Crystal record: Co2Pt2SiGe (P-6m2)

This crystal was built from Co2Ni2SiGe (P-6m2; itself made from Co2Ge by substitution) by replacing Ni by Pt.

PBEsol: plane-wave DFT (our DFT code), gave the structure
PET-OMat-S: machine-learned potential, relaxed for itself
r2SCAN: meta-GGA DFT (our DFT code), at the PBEsol geometry
PBE: plane-wave DFT (VASP), relaxed for itself

Computing times, on virtual CPUs of a shared Intel Xeon (Granite Rapids) server
Method | k-points | One run
PBEsol (our DFT code) | 11×11×7 | 3.5 min on 2 CPUs
PBE (VASP) | 11×11×7 | not given
r2SCAN (our DFT code) | 11×11×7 | 3.4 min on 2 CPUs
PET-OMat-S | n/a | under 1 s on 1 CPU
One run is the wall time to compute the 6-atom cell from scratch, at fixed geometry with those k-points, plus any analysis of its bands, orbitals and charges, which differs between methods.

A machine-learned potential finds that this structure, once disturbed, distorts and gains at least 51 meV per atom. The density of states is a broadened average over interpolated bands, and can be 20% or more from the value at the Fermi level itself. Bulk Co2Pt2SiGe was computed with parallel spins. At its relaxed geometry under PBEsol, the lower of two antiparallel starts ends within 15 meV per magnetic atom, so the true order is left open.

Property | PBEsol | PET-OMat-S | r2SCAN | PBE
Formation energy (eV/atom) | −0.283 | −0.255 | n/a | n/a
Spin moment per atom (μB) | 0.23 | n/a | 0.50 | 0.38
Volume per atom (Å³) | 12.99 | 13.45 | n/a | n/a
Density of states at E_F (states/eV per atom) | 0.70 | n/a | 0.32 | 0.67

It has no band gap in PBEsol, and the states at the Fermi level are mainly Co d.

At 0 K, PET-OMat-S finds it unstable against strain.

{"space_group": "P-6m2 (No. 187)", "abc_angstrom": [4.132, 4.132, 5.27], "angles": [90, 90, 120], "sites": [["Si", "1a", 0, 0, 0], ["Co", "2i", 0.6667, 0.3333, 0.2447], ["Pt", "1c", 0.3333, 0.6667, 0], ["Pt", "1b", 0, 0, 0.5], ["Ge", "1d", 0.3333, 0.6667, 0.5]]}